Relaxed structures: Mo3Sn

Superlattices of Mo3Sn and V3Sn were built with (111) interfaces. Each has n planes of Mo and then n of V, and n was varied. Each stands free: its atoms and lattice relaxed, so the two kinds of layer share one in-plane lattice. The two pure crystals are given unstrained, in the same structure.

V3Mo3Sn2 (R32), 1 + 1 superlattice, relaxed in PBEsol:
{"group": "R32", "cell": {"a": 7.052, "c": 8.579}, "sites": [["Mo", "9e", 0, 0.2448, 0.5], ["Sn", "6c", 0, 0, 0.239], ["V", "9d", 0, 0.7417, 0]]}

V3Mo3Sn2 (R-3), 2 + 2 superlattice, relaxed in PBEsol:
{"group": "R-3", "cell": {"a": 7.047, "c": 17.215}, "sites": [["Mo", "18f", 0.0029, 0.2515, 0.6243], ["Sn", "3a", 0, 0, 0], ["Sn", "3b", 0, 0, 0.5], ["Sn", "6c", 0, 0, 0.2456], ["V", "18f", 0.0014, 0.7498, 0.875]]}
